Relaxed structures: La6C2N

Films of La6C2N with (010) faces were cut to different thicknesses. Each has the bulk's composition, and bare surfaces. Indices refer to the conventional cell of the ordered crystal (C2/m). On the hexagonal axes of the simpler crystal in which C and N aren't told apart, (010) is of the type {11-20}. The in-plane lattice was held at the bulk's, and all atoms relaxed.

The (010) surface of La6C2N (C2/m), 3.6 Å film, relaxed in PBEsol:
18
Lattice="16.2966 -0.0006 0 -0.9144 7.8915 0 0 0 14.824" pbc="T T F"
La 15.463 1.817 6.219
La -0.081 6.074 6.219
La 5.705 3.432 6.322
La 9.677 4.459 6.322
La 11.323 0.698 6.423
La 4.059 7.193 6.423
C 13.461 1.299 7.342
C 1.921 6.592 7.342
N 0 0 7.362
C 10.526 2.646 7.482
N 7.691 3.945 7.462
C 4.856 5.245 7.482
La 12.665 3.247 8.401
La 2.717 4.644 8.401
La 1.986 0.513 8.502
La 13.396 7.378 8.502
La 8.525 2.128 8.605
La 6.857 5.763 8.605

The (010) surface of La6C2N (C2/m), 3.6 Å film, relaxed in r2SCAN:
18
Lattice="16.7817 0.138 0 -0.8745 7.9665 0 0 0 14.824" pbc="T T F"
La 15.874 1.975 6.185
La 0.033 6.13 6.185
La 11.708 0.808 6.423
La 5.964 3.511 6.359
La 9.943 4.594 6.359
La 4.2 7.297 6.423
N 0 0 7.281
C 13.873 1.428 7.339
C 2.034 6.676 7.339
C 10.862 2.762 7.485
N 7.954 4.052 7.543
C 5.045 5.342 7.485
La 13.028 3.382 8.401
La 2.88 4.722 8.401
La 1.99 0.541 8.465
La 13.918 7.563 8.465
La 8.861 2.215 8.639
La 7.046 5.889 8.639

The (010) surface of La6C2N (C2/m), 5.5 Å film, relaxed in PBEsol:
27
Lattice="16.2966 -0.0006 0 -0.9144 7.8915 0 0 0 16.6479" pbc="T T F"
La 11.145 1.008 6.425
La 4.237 6.883 6.425
La 15.767 1.571 6.486
La 5.447 3.677 6.451
La 9.935 4.214 6.451
La -0.385 6.32 6.486
C 13.455 1.297 6.743
C 1.927 6.594 6.743
N 7.691 3.945 6.766
N 0 0 8.324
La 2.653 0.539 8.324
La 7.899 2.121 8.324
C 10.528 2.631 8.324
La 13.213 3.141 8.324
La 2.169 4.75 8.324
C 4.854 5.26 8.324
La 7.483 5.77 8.324
La 12.729 7.352 8.324
C 13.455 1.297 9.905
N 7.691 3.945 9.882
C 1.927 6.594 9.905
La 11.145 1.008 10.223
La 15.767 1.571 10.162
La 5.447 3.677 10.197
La 9.935 4.214 10.197
La -0.385 6.32 10.162
La 4.237 6.883 10.223

The (010) surface of La6C2N (C2/m), 5.5 Å film, relaxed in r2SCAN:
27
Lattice="16.7817 0.138 0 -0.8745 7.9665 0 0 0 16.6479" pbc="T T F"
La 11.54 1.14 6.368
La 16.169 1.719 6.436
La 5.697 3.761 6.41
La 10.21 4.344 6.41
La -0.262 6.385 6.436
La 4.368 6.964 6.368
C 13.862 1.423 6.736
C 2.045 6.681 6.736
N 7.954 4.052 6.767
N 0 0 8.324
La 2.714 0.556 8.324
La 8.193 2.215 8.324
C 10.853 2.757 8.324
La 13.591 3.285 8.324
La 2.316 4.82 8.324
C 5.054 5.348 8.324
La 7.714 5.89 8.324
La 13.194 7.549 8.324
C 13.862 1.423 9.912
N 7.954 4.052 9.881
C 2.045 6.681 9.912
La 16.169 1.719 10.212
La 5.697 3.761 10.238
La 10.21 4.344 10.238
La -0.262 6.385 10.212
La 11.54 1.14 10.28
La 4.368 6.964 10.28

The (010) surface of La6C2N (C2/m), 7.3 Å film, relaxed in PBEsol:
36
Lattice="16.2966 -0.0006 0 -0.9144 7.8915 0 0 0 18.4719" pbc="T T F"
La 11.152 0.917 6.425
La 5.52 3.648 6.361
La 9.862 4.243 6.361
La 4.23 6.974 6.425
La 15.711 1.625 6.485
La -0.329 6.266 6.485
N 7.691 3.945 6.739
C 13.434 1.249 6.859
C 1.948 6.642 6.859
C 10.52 2.621 8.102
C 4.862 5.27 8.102
N 0 0 8.187
La 13.137 3.097 8.417
La 2.245 4.794 8.417
La 2.535 0.512 8.486
La 7.946 2.183 8.452
La 7.436 5.708 8.452
La 12.847 7.379 8.486
La 16.042 1.762 10.02
La 5.156 3.433 9.986
La 10.226 4.458 9.986
La -0.66 6.129 10.02
La 10.85 0.848 10.055
La 4.532 7.043 10.055
N 7.691 3.945 10.285
C 13.468 1.324 10.37
C 1.914 6.567 10.37
C 10.554 2.696 11.613
C 4.828 5.195 11.613
N 0 0 11.733
La 8.277 2.32 11.987
La 12.836 3.028 12.047
La 2.546 4.863 12.047
La 7.105 5.571 11.987
La 2.171 0.297 12.11
La 13.211 7.593 12.11

The (010) surface of La6C2N (C2/m), 7.3 Å film, relaxed in r2SCAN:
36
Lattice="16.7817 0.138 0 -0.8745 7.9665 0 0 0 18.4719" pbc="T T F"
La 5.779 3.712 6.329
La 10.128 4.392 6.329
La 11.553 1.065 6.351
La 16.126 1.771 6.403
La -0.219 6.334 6.403
La 4.354 7.04 6.351
N 7.954 4.052 6.723
C 13.849 1.385 6.874
C 2.058 6.72 6.874
N 0 0 8.096
C 10.862 2.742 8.065
C 5.045 5.363 8.065
La 13.507 3.247 8.428
La 2.4 4.857 8.428
La 2.572 0.546 8.465
La 8.245 2.283 8.464
La 7.662 5.821 8.464
La 13.335 7.558 8.465
La 11.228 0.943 10.044
La 16.49 1.907 10.008
La 5.381 3.506 10.007
La 10.526 4.598 10.007
La -0.583 6.197 10.008
La 4.679 7.161 10.044
C 13.873 1.449 10.407
N 7.954 4.052 10.376
C 2.034 6.656 10.407
C 10.886 2.805 11.598
C 5.021 5.299 11.598
N 0 0 11.749
La 2.175 0.34 12.143
La 8.609 2.419 12.069
La 13.182 3.126 12.121
La 2.725 4.979 12.121
La 7.298 5.685 12.069
La 13.733 7.765 12.143
